Crystal record: Pd3Ni (I4/mmm)

The starting structure is a calculated one from the Alexandria database (agm002168426).

How was it computed?
The geometry is from PBEsol (our DFT code, 420 eV cutoff) under symmetry constraints. Single-point runs followed with the hybrid HSE06 (our DFT code) and MS1 (VASP). Values from the machine-learned potential PET-OMat-S follow a separate relaxation.

Computing times, on virtual CPUs of a shared AMD EPYC server
Method | k-points | One run
PBEsol (our DFT code) | 14×14×14 | 70 s on 1 CPU
MS1 (VASP) | 14×14×14 | not given
HSE06 (our DFT code) | 13×13×13 | 61 s on 16 CPUs
HSE03 (our DFT code) | 13×13×13 | 53 s on 16 CPUs
PET-OMat-S | n/a | under 1 s on 1 CPU
PBEsol+DMFT (w2dynamics) | 10×10×10 | not given
One run is the wall time to compute the 4-atom cell from scratch, at fixed geometry with those k-points, plus any analysis of its bands, orbitals and charges, which differs between methods. DMFT's k-points and times are for primitive cells, which can have fewer atoms, and one run covers its bands and all the iterations of its loop.

HSE06 tends to make a metal's bands too wide and its moments too large, so a GGA is often nearer to measurement. MS1 is a meta-GGA “made simple”, with one fitted parameter. The density of states is a broadened average over interpolated bands, and can be 20% or more from the value at the Fermi level itself. Bulk Pd3Ni was computed with parallel spins. At its relaxed geometry under PBEsol, the lower of two antiparallel starts ends about 60 meV per magnetic atom higher, and no other order was tried. A review of the runs doubts the spin moment per atom and density of states from HSE06 (our DFT code) and HSE03 (our DFT code), as the run may have ended in a false, metastable or unconverged electronic or spin state.

Where are the atoms?
The crystal is tetragonal (I4/mmm). Its primitive cell in POSCAR format:
Pd3Ni
1.0
-1.8951 1.8951 3.8038
1.8951 -1.8951 3.8038
1.8951 1.8951 -3.8038
Ni Pd
1 3
Direct
0 0 0
0.5 0.5 0
0.75 0.25 0.5
0.25 0.75 0.5

What is known of its stability?
At 0 K, PBEsol finds no imaginary vibration at the zone centre. In PBEsol it is unstable against its elements.

What does the calculation predict?
Property | PBEsol | HSE06 | PET-OMat-S | MS1
Formation energy (eV/atom) | 0.036 | n/a | 0.017 | n/a
Spin moment per atom (μB) | 0.44 | 0.49 | n/a | 0.49
Volume per atom (Å³) | 13.66 | n/a | 14.29 | n/a
Bulk modulus (GPa) | 205 | n/a | 158 | n/a
Density of states at E_F (states/eV per atom) | 1.65 | 0.59 | n/a | 1.07
Shear modulus (GPa) | 68 | n/a | 47 | n/a

It has no band gap in PBEsol, and the states at the Fermi level are mainly Pd d and Ni d. It has none in HSE06 or HSE03 either. r2SCAN in the program GPAW has no result, as it didn't converge within the allowed steps. Dynamical mean-field theory (PBEsol+DMFT in w2dynamics; U = 8.5 eV and J = 0.93 eV on Ni d; U = 5.1 eV and J = 0.7 eV on Pd d) describes the paramagnet at 600 K. Such results depend on U and J. The paramagnet is a metal whose quasiparticles are damped, so its mass enhancement is rough. It has a mass enhancement of 1.7 and unscreened d moments of up to 0.8 μB.